Relaxed structures: SrCd12C13N26

A second Sr atom was put on Cd sites at different distances from the first, in Sr-doped CdCN2. All runs used one cell of 52 atoms, in which the atoms and the lattice relaxed.

SrCd12C13N26 (R-3), relaxed in HSE06:
{"group": "R-3", "cell": {"a": 12.966, "c": 14.545}, "sites": [["C", "3b", 0, 0, 0.5], ["C", "18f", 0.0251, 0.4371, 0.1667], ["C", "18f", 0.0528, 0.8659, 0.8305], ["Cd", "18f", 0.0214, 0.4317, 0.6678], ["Cd", "18f", 0.05, 0.8712, 0.334], ["N", "6c", 0, 0, 0.4159], ["N", "18f", 0.0248, 0.4359, 0.2509], ["N", "18f", 0.0252, 0.4386, 0.0826], ["N", "18f", 0.05, 0.8712, 0.7464], ["N", "18f", 0.0552, 0.8616, 0.9142], ["Sr", "3a", 0, 0, 0]]}

SrCd12C13N26 (R-3), relaxed in PBEsol:
{"group": "R-3", "cell": {"a": 12.807, "c": 14.554}, "sites": [["C", "3b", 0, 0, 0.5], ["C", "18f", 0.025, 0.4372, 0.1667], ["C", "18f", 0.053, 0.8658, 0.8303], ["Cd", "18f", 0.0217, 0.4319, 0.6678], ["Cd", "18f", 0.0499, 0.8711, 0.3341], ["N", "6c", 0, 0, 0.4152], ["N", "18f", 0.0246, 0.4358, 0.2515], ["N", "18f", 0.0252, 0.4388, 0.0819], ["N", "18f", 0.0499, 0.8714, 0.7456], ["N", "18f", 0.0557, 0.8613, 0.9147], ["Sr", "3a", 0, 0, 0]]}

SrCd12C13N26 (R-3), relaxed in r2SCAN:
{"group": "R-3", "cell": {"a": 12.888, "c": 14.597}, "sites": [["C", "3b", 0, 0, 0.5], ["C", "18f", 0.0251, 0.5878, 0.1667], ["C", "18f", 0.0529, 0.1871, 0.8304], ["Cd", "18f", 0.0214, 0.5897, 0.6678], ["Cd", "18f", 0.0498, 0.1788, 0.334], ["N", "6c", 0, 0, 0.4159], ["N", "18f", 0.0246, 0.5888, 0.2509], ["N", "18f", 0.0253, 0.5864, 0.0826], ["N", "18f", 0.0497, 0.1783, 0.7464], ["N", "18f", 0.0558, 0.1946, 0.9141], ["Sr", "3a", 0, 0, 0]]}

Sr2Cd11C13N26 (P-1), close pair, relaxed in HSE06:
{"group": "P-1", "cell": {"a": 8.976, "b": 8.977, "c": 8.977, "alpha": 93.51, "beta": 93.42, "gamma": 93.35}, "sites": [["C", "1h", 0.5, 0.5, 0.5], ["C", "2i", 0.0259, 0.3449, 0.1196], ["C", "2i", 0.114, 0.0404, 0.3456], ["C", "2i", 0.1946, 0.7315, 0.5738], ["C", "2i", 0.2587, 0.4249, 0.8002], ["C", "2i", 0.3482, 0.1074, 0.0372], ["C", "2i", 0.4206, 0.819, 0.2686], ["Cd", "1a", 0, 0, 0], ["Cd", "2i", 0.0749, 0.6994, 0.2312], ["Cd", "2i", 0.1471, 0.382, 0.4659], ["Cd", "2i", 0.2302, 0.0764, 0.6902], ["Cd", "2i", 0.3041, 0.7771, 0.9188], ["Cd", "2i", 0.4615, 0.1513, 0.3892], ["N", "2i", 0.0287, 0.958, 0.2616], ["N", "2i", 0.0491, 0.7412, 0.9707], ["N", "2i", 0.1012, 0.4305, 0.2088], ["N", "2i", 0.1126, 0.6463, 0.4892], ["N", "2i", 0.1789, 0.3329, 0.7201], ["N", "2i", 0.199, 0.1232, 0.4295], ["N", "2i", 0.2581, 0.0328, 0.9507], ["N", "2i", 0.2771, 0.8167, 0.6577], ["N", "2i", 0.333, 0.7404, 0.1841], ["N", "2i", 0.3391, 0.5142, 0.8802], ["N", "2i", 0.4117, 0.4061, 0.4339], ["N", "2i", 0.4368, 0.1833, 0.1231], ["N", "2i", 0.4905, 0.1033, 0.6464], ["Sr", "2i", 0.3778, 0.46, 0.1585]]}

Sr2Cd11C13N26 (P-1), close pair, relaxed in PBEsol:
{"group": "P-1", "cell": {"a": 8.899, "b": 8.899, "c": 8.9, "alpha": 92.97, "beta": 92.83, "gamma": 93.04}, "sites": [["C", "1h", 0.5, 0.5, 0.5], ["C", "2i", 0.0405, 0.3457, 0.1138], ["C", "2i", 0.1069, 0.0373, 0.348], ["C", "2i", 0.1805, 0.7315, 0.5793], ["C", "2i", 0.2686, 0.4264, 0.8052], ["C", "2i", 0.345, 0.1198, 0.025], ["C", "2i", 0.4249, 0.8002, 0.2589], ["Cd", "1a", 0, 0, 0], ["Cd", "2i", 0.0761, 0.6901, 0.2302], ["Cd", "2i", 0.1516, 0.389, 0.4612], ["Cd", "2i", 0.2235, 0.081, 0.6952], ["Cd", "2i", 0.3006, 0.7689, 0.9248], ["Cd", "2i", 0.382, 0.4659, 0.1469], ["N", "2i", 0.0322, 0.95, 0.257], ["N", "2i", 0.0425, 0.7389, 0.9722], ["N", "2i", 0.1025, 0.6457, 0.4895], ["N", "2i", 0.124, 0.4301, 0.1997], ["N", "2i", 0.1829, 0.3416, 0.722], ["N", "2i", 0.183, 0.124, 0.4376], ["N", "2i", 0.2581, 0.0283, 0.9499], ["N", "2i", 0.2596, 0.8168, 0.6677], ["N", "2i", 0.3319, 0.7198, 0.1784], ["N", "2i", 0.3544, 0.5119, 0.8877], ["N", "2i", 0.4049, 0.4349, 0.4104], ["N", "2i", 0.4313, 0.2102, 0.1002], ["N", "2i", 0.4851, 0.1195, 0.6597], ["Sr", "2i", 0.4596, 0.1591, 0.3768]]}

Sr2Cd11C13N26 (P-1), close pair, relaxed in r2SCAN:
{"group": "P-1", "cell": {"a": 8.945, "b": 8.947, "c": 8.952, "alpha": 92.99, "beta": 93.08, "gamma": 93.2}, "sites": [["C", "1a", 0, 0, 0], ["C", "2i", 0.0735, 0.2315, 0.6949], ["C", "2i", 0.1544, 0.4594, 0.3861], ["C", "2i", 0.2316, 0.6807, 0.0792], ["C", "2i", 0.3001, 0.925, 0.7587], ["C", "2i", 0.3803, 0.1549, 0.4747], ["C", "2i", 0.4626, 0.3928, 0.152], ["Cd", "1h", 0.5, 0.5, 0.5], ["Cd", "2i", 0.0339, 0.118, 0.3532], ["Cd", "2i", 0.1109, 0.3486, 0.0387], ["Cd", "2i", 0.19, 0.5763, 0.7303], ["Cd", "2i", 0.269, 0.8004, 0.425], ["Cd", "2i", 0.4187, 0.2772, 0.8043], ["N", "2i", 0.0112, 0.8537, 0.387], ["N", "2i", 0.0644, 0.0943, 0.0891], ["N", "2i", 0.0708, 0.3765, 0.3008], ["N", "2i", 0.1464, 0.6035, 0.9901], ["N", "2i", 0.1575, 0.3167, 0.7774], ["N", "2i", 0.2205, 0.8325, 0.6791], ["N", "2i", 0.2381, 0.5418, 0.4717], ["N", "2i", 0.2906, 0.069, 0.4003], ["N", "2i", 0.3165, 0.7587, 0.1671], ["N", "2i", 0.3765, 0.3177, 0.0628], ["N", "2i", 0.3797, 0.0149, 0.8392], ["N", "2i", 0.4506, 0.5333, 0.7575], ["N", "2i", 0.4709, 0.2413, 0.549], ["Sr", "2i", 0.3412, 0.0403, 0.1228]]}

Sr2Cd11C13N26 (P-1), far pair, relaxed in HSE06:
{"group": "P-1", "cell": {"a": 8.974, "b": 8.976, "c": 8.979, "alpha": 93.39, "beta": 93.49, "gamma": 93.34}, "sites": [["C", "1b", 0, 0, 0.5], ["C", "2i", 0.0672, 0.2337, 0.1912], ["C", "2i", 0.1543, 0.4599, 0.886], ["C", "2i", 0.221, 0.6936, 0.5772], ["C", "2i", 0.3051, 0.9113, 0.2743], ["C", "2i", 0.3881, 0.1507, 0.9528], ["C", "2i", 0.4568, 0.3763, 0.6672], ["Cd", "1e", 0.5, 0.5, 0], ["Cd", "2i", 0.04, 0.1138, 0.8465], ["Cd", "2i", 0.1109, 0.3481, 0.5427], ["Cd", "2i", 0.188, 0.5783, 0.2285], ["Cd", "2i", 0.2646, 0.8076, 0.9287], ["Cd", "2i", 0.3392, 0.037, 0.6178], ["N", "2i", 0.0085, 0.8554, 0.8953], ["N", "2i", 0.0702, 0.3747, 0.8036], ["N", "2i", 0.0812, 0.0864, 0.5839], ["N", "2i", 0.1438, 0.3215, 0.2771], ["N", "2i", 0.1454, 0.6057, 0.4893], ["N", "2i", 0.2175, 0.8359, 0.186], ["N", "2i", 0.2385, 0.5448, 0.9686], ["N", "2i", 0.2977, 0.7799, 0.6645], ["N", "2i", 0.2992, 0.0651, 0.8757], ["N", "2i", 0.3661, 0.2979, 0.5857], ["N", "2i", 0.3919, 0.9875, 0.3617], ["N", "2i", 0.4519, 0.5434, 0.2538], ["N", "2i", 0.4758, 0.2352, 0.031], ["Sr", "2i", 0.4217, 0.2663, 0.3085]]}

Sr2Cd11C13N26 (P-1), far pair, relaxed in PBEsol:
{"group": "P-1", "cell": {"a": 8.895, "b": 8.9, "c": 8.902, "alpha": 92.88, "beta": 93.02, "gamma": 92.85}, "sites": [["C", "1b", 0, 0, 0.5], ["C", "2i", 0.0668, 0.2337, 0.1913], ["C", "2i", 0.1543, 0.4598, 0.886], ["C", "2i", 0.2206, 0.6935, 0.5774], ["C", "2i", 0.3051, 0.9105, 0.2745], ["C", "2i", 0.3882, 0.1506, 0.9522], ["C", "2i", 0.4569, 0.3763, 0.6673], ["Cd", "1e", 0.5, 0.5, 0], ["Cd", "2i", 0.0403, 0.1137, 0.8464], ["Cd", "2i", 0.111, 0.3481, 0.5425], ["Cd", "2i", 0.1882, 0.5778, 0.2285], ["Cd", "2i", 0.2647, 0.8073, 0.9286], ["Cd", "2i", 0.3395, 0.0368, 0.6175], ["N", "2i", 0.0088, 0.8563, 0.8961], ["N", "2i", 0.0696, 0.374, 0.8031], ["N", "2i", 0.0818, 0.0873, 0.5844], ["N", "2i", 0.1435, 0.3224, 0.2781], ["N", "2i", 0.1451, 0.6048, 0.4884], ["N", "2i", 0.2165, 0.8353, 0.1852], ["N", "2i", 0.2393, 0.5453, 0.9692], ["N", "2i", 0.2975, 0.7805, 0.6656], ["N", "2i", 0.2985, 0.064, 0.875], ["N", "2i", 0.3651, 0.2973, 0.5856], ["N", "2i", 0.3929, 0.9866, 0.3629], ["N", "2i", 0.4507, 0.5429, 0.2535], ["N", "2i", 0.4766, 0.2361, 0.0307], ["Sr", "2i", 0.4214, 0.2656, 0.3084]]}

Sr2Cd11C13N26 (P-1), far pair, relaxed in r2SCAN:
{"group": "P-1", "cell": {"a": 8.942, "b": 8.95, "c": 8.952, "alpha": 93.03, "beta": 93.17, "gamma": 92.99}, "sites": [["C", "1b", 0, 0, 0.5], ["C", "2i", 0.0669, 0.2336, 0.1914], ["C", "2i", 0.1543, 0.4597, 0.8861], ["C", "2i", 0.2208, 0.6934, 0.5775], ["C", "2i", 0.3052, 0.9108, 0.2746], ["C", "2i", 0.3883, 0.1507, 0.9525], ["C", "2i", 0.4571, 0.3763, 0.6673], ["Cd", "1e", 0.5, 0.5, 0], ["Cd", "2i", 0.0403, 0.1136, 0.8464], ["Cd", "2i", 0.1107, 0.3482, 0.5429], ["Cd", "2i", 0.1881, 0.5781, 0.2284], ["Cd", "2i", 0.2644, 0.8073, 0.929], ["Cd", "2i", 0.3392, 0.0368, 0.6178], ["N", "2i", 0.008, 0.8557, 0.8955], ["N", "2i", 0.0701, 0.3745, 0.8039], ["N", "2i", 0.0811, 0.0868, 0.5837], ["N", "2i", 0.1427, 0.3217, 0.2777], ["N", "2i", 0.1462, 0.6053, 0.4889], ["N", "2i", 0.2171, 0.8363, 0.1861], ["N", "2i", 0.2387, 0.5446, 0.9686], ["N", "2i", 0.2966, 0.78, 0.6653], ["N", "2i", 0.2993, 0.0647, 0.8759], ["N", "2i", 0.3656, 0.2979, 0.5865], ["N", "2i", 0.3925, 0.986, 0.3624], ["N", "2i", 0.451, 0.5436, 0.2542], ["N", "2i", 0.4761, 0.2356, 0.0302], ["Sr", "2i", 0.4215, 0.2657, 0.3086]]}
